Hf2Sn (P63/mmc)

Hf2Sn was derived from Ti2Sn (P63/mmc) by replacing Ti by Hf.

How was it computed?
We optimised the atoms and lattice with plane-wave r2SCAN in our DFT code, keeping the symmetry. For comparison we relaxed it with the hybrid HSE06 (our DFT code), PBEsol (our DFT code) and the machine-learned potential SevenNet-0.

Computing times, on virtual CPUs of a shared AMD EPYC server
Method | k-points | One run
r2SCAN (our DFT code) | 9×9×7 | 53 s on 1 CPU
r2SCAN (GPAW) | 9×9×7 | not given
PBEsol (our DFT code) | 9×9×7 | 38 s on 1 CPU
LAK (VASP) | 9×9×7 | not given
mTASK (VASP) | 9×9×7 | not given
HSE06 (our DFT code) | 9×9×7 | 53 s on 12 CPUs
SevenNet-0 | n/a | under 1 s on 1 CPU
One run is the wall time to compute the 6-atom cell from scratch, at fixed geometry with those k-points, plus any analysis of its bands, orbitals and charges, which differs between methods.

HSE06 tends to make a metal's bands too wide and its moments too large, so a GGA is often nearer to measurement. The density of states is a broadened average over interpolated bands, and can be 20% or more from the value at the Fermi level itself.

What does the calculation predict?
Property | r2SCAN | HSE06 | PBEsol | SevenNet-0
Formation energy (eV/atom) | −0.321 | −0.324 | −0.358 | −0.323
Volume per atom (Å³) | 21.32 | 21.42 | 20.83 | 21.87
Bulk modulus (GPa) | 121 | 120 | 123 | 111
Density of states at E_F (states/eV per atom) | 0.40 | 0.31 | 0.47 | n/a
Shear modulus (GPa) | 60 | 63 | 58 | 17
Debye temperature from elasticity (K) | 265 | 270 | 260 | 145
Highest phonon at Γ (cm⁻¹) | n/a | 181 | 183 | 148

It has no band gap in r2SCAN, and the states at the Fermi level are mainly Hf d. It has none in HSE06 either.

What is known of its stability?
At 0 K, PBEsol finds no imaginary vibration at the zone centre, though SevenNet-0 finds a vibration that is very soft or unstable.

Where are the atoms?
data_Hf2Sn
_symmetry_space_group_name_H-M 'P63/mmc'
_symmetry_Int_Tables_number 194
_cell_length_a 4.996
_cell_length_b 4.996
_cell_length_c 5.919
_cell_angle_alpha 90
_cell_angle_beta 90
_cell_angle_gamma 120
loop_
_atom_site_label
_atom_site_fract_x
_atom_site_fract_y
_atom_site_fract_z
Hf1 0 0 0
Hf2 0.3333 0.6667 0.25
Sn1 0.6667 0.3333 0.25